Relaxed structures: PdNiGe

In PdNiGe, every Pd atom was replaced by Ti, Hf or W. Each began in the structure of PdNiGe, and the atoms and the lattice relaxed within its symmetry.

HfNiGe (P4/nmm), held on the lattice of PdNiGe, relaxed in PBE (VASP):
{"group": "P4/nmm", "origin": 2, "cell": {"a": 3.64, "c": 6.301}, "sites": [["Ge", "2c", 0.25, 0.25, 0.7573], ["Hf", "2c", 0.25, 0.25, 0.3345], ["Ni", "2a", 0.25, 0.75, 0]]}
